Sr3CaZn2W2O12 (P1)

Sr3CaZn2W2O12 was modelled from Sr2ZnWO6 (P21/c) by replacing 25% of the Sr by Ca in an ordered pattern.

Structure relaxed by LDA in the program VASP. Relaxed separately: the machine-learned potential PET-OMAD-S.

Computing times, on virtual CPUs of a shared server
Method | k-points | One run
LDA (VASP) | 5×4×3 | 3.6 min on 4 CPUs
PET-OMAD-S | n/a | under 1 s on 1 CPU
One run is the wall time to compute the 20-atom cell from scratch, at fixed geometry with those k-points, plus any analysis of its bands, orbitals and charges, which differs between methods.

Spin-orbit coupling is left out of the properties listed below, though the crystal holds W.

Property | LDA | PET-OMAD-S
Band gap (eV) | 2.96 | n/a
Formation energy (eV/atom) | −2.849 | n/a
Volume per atom (Å³) | 11.90 | 12.21
Bulk modulus (GPa) | n/a | 143

In LDA the gap is indirect; the valence edge is mainly O p and Zn d; the conduction edge is mainly W d.

At 0 K, PET-OMAD-S finds no imaginary vibration in a supercell of 80 atoms. Its LDA energy of mixing from Sr2ZnWO6 and Ca2ZnWO6 in the P21/c structure is +9 meV/atom.

Triclinic, P1 (No. 1), with a = 5.506 Å, b = 5.548 Å, c = 7.788 Å, α = 90.1°, β = 90.0°, γ = 90.1°
O (0.806, 0.781, 0.453), (0.298, 0.721, 0.969), (0.208, 0.227, 0.536), (0.709, 0.271, 0.035), (0.727, 0.291, 0.470), (0.228, 0.209, 0.966), (0.279, 0.704, 0.528), (0.778, 0.801, 0.047), (0.062, 0.467, 0.257), (0.561, 0.001, 0.761), (0.936, 0.520, 0.739), (0.414, 0.993, 0.242)
Zn (0.501, 0.998, 0.498), (0.998, 0.504, 0.001)
Ca (0.992, 0.045, 0.247)
Sr (0.493, 0.465, 0.749), (0.005, 0.972, 0.750), (0.505, 0.530, 0.251)
W (0.002, 0.501, 0.497), (0.498, 0.999, 0.003)